Tetragonal CaLiGa3 from first principles

This crystal was derived from CaZnGa3 (I-4m2) by replacing Zn by Li.

How was it computed?
The geometry is from r2SCAN (our DFT code, 500 eV cutoff) under symmetry constraints. Values from the hybrid HSE06 (our DFT code), PBEsol (our DFT code) and the machine-learned potential PET-MAD-S 1.6 follow a separate relaxation.

Computing times, on virtual CPUs of a shared AMD EPYC server
Method | k-points | One run
r2SCAN (our DFT code) | 9×9×9 | 57 s on 1 CPU
PBEsol (our DFT code) | 9×9×9 | 37 s on 1 CPU
r2SCAN+SOC (our DFT code) | 9×9×9 | 1.9 min on 1 CPU
OFR2 (VASP) | 9×9×9 | not given
HSE06 (our DFT code) | 7×7×7 | 46 s on 4 CPUs
PET-MAD-S 1.6 | n/a | under 1 s on 1 CPU
One run is the wall time to compute the 5-atom cell from scratch, at fixed geometry with those k-points, plus any analysis of its bands, orbitals and charges, which differs between methods.

HSE06 tends to make a metal's bands too wide and its moments too large, so a GGA is often nearer to measurement. The density of states is a broadened average over interpolated bands, and can be 20% or more from the value at the Fermi level itself.

What does the calculation predict?
Property | r2SCAN | HSE06 | PBEsol | PET-MAD-S 1.6
Formation energy (eV/atom) | −0.476 | −0.422 | −0.437 | −0.483
Volume per atom (Å³) | 19.37 | 19.73 | 19.00 | 19.35
Bulk modulus (GPa) | 53 | 50 | 51 | 50
Density of states at E_F (states/eV per atom) | 0.33 | 0.34 | 0.36 | n/a
Shear modulus (GPa) | 37 | 31 | 34 | 35
Debye temperature from elasticity (K) | 357 | 330 | 342 | 347
Highest phonon at Γ (cm⁻¹) | n/a | 374 | 378 | 369

It has no band gap in r2SCAN, and the states at the Fermi level are mainly Ga p. It has none in HSE06 either.

What is known of its stability?
At 0 K, PBEsol finds no imaginary vibration at the zone centre.

Where are the atoms?
Tetragonal, I-4m2 (No. 119), with a = 4.202 Å, c = 10.968 Å
Ca 2a (0, 0, 0)
Li 2c (0, 1/2, 1/4)
Ga 2d (1/2, 0, 1/4), 4e (0, 0, 0.3869)